Hexagonal LaAlSe3 from first principles

This crystal was modelled from YAlO3 (Imma; itself made from LaAlO3 by substitution) by replacing O by Se, then relaxing it anew from a structure of space group P63/mmc, then replacing Y by La.

Structure relaxed by PBEsol in the program VASP. Relaxed separately: the machine-learned potential SevenNet-l3i5.

Computing times, on virtual CPUs of a shared server
Method | k-points | One run
PBEsol (VASP) | 9×9×2 | 4.1 min on 2 CPUs
SevenNet-l3i5 | n/a | 3.7 s on 1 CPU
One run is the wall time to compute the 10-atom cell from scratch, at fixed geometry with those k-points, plus any analysis of its bands, orbitals and charges, which differs between methods.

A machine-learned potential finds that this structure, once disturbed, distorts and gains at least 56 meV per atom.

Band gap (eV): PBEsol gives 0.39
Formation energy (eV/atom): PBEsol gives −1.272, SevenNet-l3i5 gives −1.306
Volume per atom (Å³): PBEsol gives 27.20, SevenNet-l3i5 gives 28.22
Harmonic-mean electron mass (m_e): PBEsol gives 0.250
Harmonic-mean hole mass (m_e): PBEsol gives 0.48

In PBEsol the gap is indirect; the valence edge is mainly Se p; the conduction edge is mainly Al s and La d. PBE in the program GPAW has no result, as it didn't converge within the allowed steps. The hybrid HSE06@PBE in the program GPAW has no result, as it didn't converge within the allowed steps.

At 0 K, SevenNet-l3i5 finds almost no stiffness against one strain.

The crystal is hexagonal (P63/mmc). Its primitive cell in POSCAR format:
LaAlSe3
1.0
4.5719 0 0
-2.286 3.9594 0
0 0 15.0249
Se Al La
6 2 2
Direct
0.6667 0.3333 0.9109
0.3333 0.6667 0.4109
0.3333 0.6667 0.0891
0.6667 0.3333 0.5891
0 0 0.75
0 0 0.25
0.3333 0.6667 0.25
0.6667 0.3333 0.75
0 0 0
0 0 0.5

La has 6 Se at 2.96 Å; Al has 5 Se at 2.42 to 2.64 Å.